Crystal record: Sc4Mn3Fe5 (P63/mmc)

The starting structure is that of ScFe2 (P63/mmc), with the Fe on one of its sites replaced by Mn.

Method
VASP relaxed the atoms and the lattice in PBE, with PBE PAW potentials (Sc_sv, Mn_pv, Fe_pv), a 520 eV cutoff, Gaussian smearing of 0.1 eV and 6×6×2 k-points along the computed cell's own vectors. The spins are collinear and spin–orbit coupling is left out, so no moment has an orbital part. An atom's moment is the part within a sphere round it, so the atoms' moments needn't add up to the cell's. In a test, such moments on V to Ni lay typically 0.2 to 0.4 μB from measured ordered moments. In a test, a search of spin orders like the one below ended with antiparallel spins for three in four known antiferromagnets, and with parallel ones for seven in eight ferromagnets.

Computing times, on virtual CPUs of a shared server
Method | k-points | Work | Runs | Total CPU time
PBE (VASP) | 6×6×2 | 1 cell of 24 atoms, relaxed | 5 | 43 h
A total includes any relaxation, mostly from another method's geometry, and further runs for band edges, spin states, other properties or references, whose cells and meshes can differ.

The PBE formation energy is against the pure elements, each relaxed by the same method, and has no fitted corrections. In a test on known compounds, such values lay typically 0.05 eV per atom from measured enthalpies, and over 0.18 in one case of ten. It doesn't show whether the crystal is stable against other compounds.

Structure
The crystal is hexagonal, P63/mmc (No. 194), with a = 4.879 Å, c = 16.259 Å. These and the sites are of the conventional cell, and the computed one has 24 atoms.

Element | Site | Position | Spin moment in PBE (μB)
Sc | 4e | 0, 0, 0.0927 | −0.33
Sc | 4f | 2/3, 1/3, 0.1562 | −0.22
Mn | 6h | 0.1625, 0.3251, 1/4 | 0.33
Fe | 4f | 1/3, 2/3, 0.1252 | 1.63
Fe | 6g | 0, 1/2, 0 | 1.69

Results
Net spin moment of the 24-atom cell: PBE gives 15.03 μB
Formation energy: PBE gives −0.211 eV/atom
Volume: PBE gives 13.96 Å³ per atom

In PBE the state given has parallel spins, and no gap or one of under 0.1 eV. Its spins started with sizes of 4 μB on Mn and 3 μB on Fe. The crystal was first relaxed from a start with parallel spins, and two other patterns of signs were then tried at that geometry. The first state is the one given. The nearest other had antiparallel spins that cancel, and lay 13 meV per atom of Fe above it. An order that wasn't tried may lie lower. The relaxation kept the symmetry of the atoms and their starting spins. Any distortions of under 0.02 Å were then averaged out.